Crystal record: KNa4F5 (R-3m)

KNa4F5 was modelled from KNa4Cl5 (R-3m) by replacing Cl by F.

Our DFT code relaxed the cell in HSE06, with our DFT code's soft PAW datasets, plane waves to 420 eV, Gaussian smearing of 0.02 eV, and energies, forces and stresses corrected to twice the k-points along each axis by r2SCAN's change. That geometry also served for the hybrid DD-r2SCANH+SOC (our DFT code). A copy was also relaxed with r2SCAN (our DFT code) and r2SCAN+SOC (our DFT code).

Computing times, on virtual CPUs of a shared Intel Xeon server
Method | k-points | One run
HSE06 (our DFT code) | 5×5×5 | 85 s on 2 CPUs
r2SCAN (our DFT code) | 8×8×8 | 94 s on 1 CPU
r2SCAN+SOC (our DFT code) | 8×8×8 | 99 s on 1 CPU
DD-r2SCANH+SOC (our DFT code) | 5×5×5 | 4.4 min on 8 CPUs
One run is the wall time to compute the 10-atom cell from scratch, at fixed geometry with those k-points, plus any analysis of its bands, orbitals and charges, which differs between methods. One run of DD-r2SCANH+SOC (our DFT code) leaves out the run for its permittivity. Semilocal runs correct the energies, forces and stresses of HSE06 (our DFT code) for a coarse k-mesh, and a single run's time leaves them out.

DD-r2SCANH is a dielectric-dependent global hybrid on r2SCAN, whose share of exact exchange is 1/ε∞. By the cell's electronic permittivity in r2SCAN, 1/ε∞ is 54.1%. The HSE06 k-mesh is coarse, which can put its gap about 0.05 eV off.

The crystal is trigonal (R-3m). Its primitive cell in extended XYZ format, in Å:
10
Lattice="-3.3739 0 0 1.6869 -2.9218 0 1.6869 0.974 13.9005" pbc="T T T"
Na 0 0 8.262
Na 0 -1.948 5.638
Na -1.687 -0.974 3.012
Na 1.687 -0.974 10.889
F 1.687 -0.974 6.95
F 0 0 4.325
F 0 -1.948 9.575
F 0 0 12.202
F 0 -1.948 1.698
K 0 0 0

K has 6 F at 2.58 Å; Na has 6 F at 2.35 Å.

At 0 K, HSE06 finds no imaginary vibration at the zone centre.

Property | HSE06 | r2SCAN | r2SCAN+SOC | DD-r2SCANH+SOC
Band gap (eV) | 8.28 | 7.09 | n/a | 12.59
Formation energy (eV/atom) | −2.788 | −2.922 | −2.922 | n/a
Volume per atom (Å³) | 13.70 | 13.30 | 13.30 | n/a
Harmonic-mean electron mass (m_e) | n/a | 0.561 | n/a | n/a
Highest TO phonon at Γ (cm⁻¹) | 377 | 388 | n/a | n/a

In HSE06 the gap is direct. Local-orbital LDA in the program CP2K disagrees on the volume per atom, giving 12.31 Å³.